Trigonal Ba3GeS4O from first principles

This crystal was modelled from Ba3GeO5 (P-43m) by replacing 80% of the O by S in an ordered pattern.

How was it computed?
r2SCAN: meta-GGA DFT (our DFT code), gave the structure
HSE06: hybrid DFT (VASP), at the r2SCAN geometry
PBEsol: plane-wave DFT (our DFT code), relaxed for itself

Computing times, on virtual CPUs of a shared AMD EPYC server
Method | k-points | One run
r2SCAN (our DFT code) | 5×5×5 | 60 s on 1 CPU
PBEsol (our DFT code) | 5×5×5 | 40 s on 1 CPU
r2SCAN+D3(BJ) (our DFT code) | 5×5×5 | 90 s on 2 CPUs
mBEEF (VASP) | 5×5×5 | not given
HSE06 (VASP) | 3×3×3 | not given
One run is the wall time to compute the 9-atom cell from scratch, at fixed geometry with those k-points, plus any analysis of its bands, orbitals and charges, which differs between methods. Semilocal runs correct the energies, forces and stresses of HSE06 (VASP) for a coarse k-mesh, and a single run's time leaves them out.

The formation energy's elemental references include the S8 molecule. The HSE06 k-mesh is coarse, which can put its gap about 0.05 eV off.

Where are the atoms?
data_Ba3GeS4O
_symmetry_space_group_name_H-M 'R3m'
_symmetry_Int_Tables_number 160
_cell_length_a 9.356
_cell_length_b 9.356
_cell_length_c 10.255
_cell_angle_alpha 90
_cell_angle_beta 90
_cell_angle_gamma 120
loop_
_atom_site_label
_atom_site_fract_x
_atom_site_fract_y
_atom_site_fract_z
S1 0 0 0.5021
S2 0.5368 0.0735 0.2884
O1 0 0 0.1922
Ge1 0 0 0.0196
Ba1 0.1525 0.3051 0.307

What does the calculation predict?
Property | Method and value
Band gap (eV) | r2SCAN gives 3.02, HSE06 gives 3.68, PBEsol gives 2.49
Formation energy (eV/atom) | r2SCAN gives −1.984, PBEsol gives −1.777
Volume per atom (Å³) | r2SCAN gives 28.79, PBEsol gives 27.72
Mean static permittivity | r2SCAN gives 11.7, PBEsol gives 12.0
Bulk modulus (GPa) | PBEsol gives 43

In r2SCAN the gap is nearly direct; the valence edge is mainly S p.

What is known of its stability?
At 0 K, r2SCAN finds no imaginary vibration at the zone centre, though the machine-learned potential MACE-MPA-0 finds it unstable, with imaginary vibration in a supercell of 72 atoms (down to 38i cm⁻¹). Its r2SCAN energy of mixing from Ba3GeO5 and Ba3GeS5 in the P-43m structure is −12 meV/atom.